Relaxed structures: InGaP2

The amount of Hf in InGaP2 was varied, by putting it in place of one In atom (site 1 of 2) in cells of 36 and 24 atoms. In each cell the atoms and the lattice relaxed.

InGaP2 (Cm), relaxed in PBEsol (VASP):
{"group": "Cm", "cell": {"a": 6.915, "b": 12.016, "c": 6.902, "beta": 109.09}, "sites": [["Ga", "2a", 0.1656, 0.5, 0.9987], ["Ga", "4b", 0.1666, 0.3371, 0.4995], ["In", "2a", 0.1661, 0, 0.4994], ["In", "4b", 0.1664, 0.1708, 0.0008], ["P", "2a", 0.2741, 0.5, 0.3644], ["P", "2a", 0.3083, 0, 0.8853], ["P", "4b", 0.2809, 0.3439, 0.8622], ["P", "4b", 0.304, 0.1774, 0.3885]]}

InGaP2 (Cm), relaxed in MS2 (GPAW):
{"group": "Cm", "cell": {"a": 6.961, "b": 12.092, "c": 6.95, "beta": 109.13}, "sites": [["Ga", "2a", 0.1656, 0.5, 0.9988], ["Ga", "4b", 0.1666, 0.3369, 0.4996], ["In", "2a", 0.1663, 0, 0.4995], ["In", "4b", 0.1665, 0.1705, 0.0007], ["P", "2a", 0.2758, 0.5, 0.3654], ["P", "2a", 0.3066, 0, 0.8843], ["P", "4b", 0.282, 0.343, 0.8634], ["P", "4b", 0.3028, 0.1765, 0.3872]]}

Hf substituting for In (site 1 of 2) in InGaP2 (Cm), 11.1% Hf, spin-polarized, relaxed in PBEsol (VASP):
36
Lattice="1.1845 -6.0241 6.5275 1.1886 6.0244 6.527 -9.2015 -0.0034 6.4758" pbc="T T T"
In -2.293 -0.005 3.258
P 0.109 0.001 4.143
In 0.025 -3.971 6.509
In -3.453 -2.064 6.505
Ga -6.885 0.006 6.495
Ga 0.007 -0.008 6.524
In -3.428 2.053 6.501
In 0.06 3.943 6.497
P -4.678 0.006 7.268
P -1.093 -1.892 7.413
P -1.076 1.88 7.413
Ga -8.054 1.956 9.736
Ga -4.564 -4.057 9.789
Ga -8.037 -1.968 9.775
Ga -1.107 -1.958 9.784
In -4.568 -0.003 9.794
Ga -1.107 1.964 9.782
Ga -4.553 4.076 9.762
P -2.304 -3.885 10.498
P -5.776 -2.14 10.493
P 1.158 -2.124 10.49
P 1.146 2.137 10.512
P -5.79 2.16 10.485
P -2.307 3.886 10.501
P -2.153 0.003 10.652
In -5.698 -2.06 13.022
Ga -2.211 -0.019 13.033
Hf -5.689 2.059 12.977
P -6.941 0.047 13.716
P 0.003 -0.021 13.788
P -6.824 -4.146 13.9
P -3.343 -1.88 13.926
P -3.382 1.845 13.927
P -6.77 4.106 13.916
In -6.83 0.014 16.269
P -4.427 0.001 17.169

Hf substituting for In (site 1 of 2) in InGaP2 (Cm), 16.7% Hf, spin-polarized, relaxed in PBEsol (VASP):
24
Lattice="-6.9233 -0.0102 -0.0382 -3.4528 6.0147 -0.0117 -2.3799 -0.0196 -13.0421" pbc="T T T"
Ga -10.422 5.959 -13.06
In -6.984 3.872 -13.036
P -4.712 0.015 -12.352
P -8.167 1.79 -12.17
P -4.598 4.056 -12.141
In -4.644 0.007 -9.802
Ga -8.122 1.948 -9.794
Ga -4.658 4.051 -9.762
P -5.868 2.125 -9.075
P -9.313 3.886 -9.102
P -2.25 -0.002 -8.89
In -9.261 3.962 -6.565
Ga -2.342 -0.003 -6.511
In -5.811 2.039 -6.545
P -7.057 -0.01 -5.78
P -6.906 4.133 -5.656
P -3.455 1.88 -5.648
Ga -3.514 1.952 -3.286
Ga -6.929 4.067 -3.295
In -10.399 5.987 -3.266
P -8.165 2.145 -2.609
P -4.694 3.865 -2.535
P -4.537 -0.008 -2.396
Hf -8.064 2.045 -0.115

Hf substituting for In (site 1 of 2) in InGaP2 (Cm), 16.7% Hf, spin-polarized, relaxed in MS2 (GPAW):
24
Lattice="-6.9746 -0.0065 -0.03 -3.4816 6.0496 -0.0163 -2.3815 0.0006 -13.1483" pbc="T T T"
In -7.017 3.934 -13.158
Ga -10.494 6.024 -13.173
P -4.744 0.016 -12.428
P -8.202 1.852 -12.273
P -4.629 4.1 -12.247
In -4.674 0.009 -9.874
Ga -8.172 1.975 -9.872
Ga -4.685 4.08 -9.845
P -9.374 3.926 -9.157
P -5.897 2.135 -9.137
P -2.269 0.008 -8.97
Ga -2.349 0.008 -6.565
In -5.844 2.062 -6.598
In -9.323 3.998 -6.613
P -7.089 0.005 -5.82
P -3.478 1.913 -5.7
P -6.956 4.157 -5.708
Ga -3.527 1.976 -3.314
Ga -6.979 4.093 -3.323
In -10.472 6.039 -3.304
P -8.214 2.154 -2.602
P -4.716 3.913 -2.558
P -4.574 0.002 -2.419
Hf -8.132 2.048 -0.087
